Mg2Sc6CO (Fm-3m)

The starting structure is a calculated one from the Alexandria database (agm004923043).

Method
We optimised the atoms and lattice with plane-wave PBEsol in our DFT code, keeping the symmetry. For comparison we relaxed it with the hybrid HSE06 (our DFT code), the machine-learned potential SevenNet-0 and r2SCAN (our DFT code).

Computing times, on virtual CPUs of a shared AMD EPYC server
Method | k-points | One run
PBEsol (our DFT code) | 6×6×6 | 20 s on 1 CPU
r2SCAN (our DFT code) | 6×6×6 | 23 s on 1 CPU
MS0 (VASP) | 6×6×6 | not given
HSE06 (our DFT code) | 6×6×6 | 40 s on 6 CPUs
SevenNet-0 | n/a | under 1 s on 1 CPU
One run is the wall time to compute the 10-atom cell from scratch, at fixed geometry with those k-points, plus any analysis of its bands, orbitals and charges, which differs between methods.

The formation energy's elemental references include diamond-cubic C. HSE06 tends to make a metal's bands too wide and its moments too large, so a GGA is often nearer to measurement. The density of states is a broadened average over interpolated bands, and can be 20% or more from the value at the Fermi level itself.

Structure
{"space_group": "Fm-3m (No. 225)", "abc_angstrom": [9.02, 9.02, 9.02], "angles": [90, 90, 90], "sites": [["C", "4a", 0, 0, 0], ["O", "4b", 0, 0, 0.5], ["Mg", "8c", 0.25, 0.25, 0.25], ["Sc", "24e", 0, 0, 0.2488]]}

Properties
Property | PBEsol | HSE06 | SevenNet-0 | r2SCAN
Formation energy (eV/atom) | −0.841 | −0.885 | −0.924 | −0.924
Volume per atom (Å³) | 18.34 | 18.80 | 18.40 | 18.83
Bulk modulus (GPa) | 88 | 89 | 105 | n/a
Density of states at E_F (states/eV per atom) | 1.13 | 0.53 | n/a | 0.89
Shear modulus (GPa) | 51 | 61 | 31 | n/a
Debye temperature from elasticity (K) | 507 | 554 | 399 | n/a
Highest phonon at Γ (cm⁻¹) | 475 | 496 | 531 | n/a

It has no band gap in PBEsol, and the states at the Fermi level are mainly Sc d. It has none in HSE06 either.

Stability
At 0 K, PBEsol finds no imaginary vibration in a supercell of 80 atoms.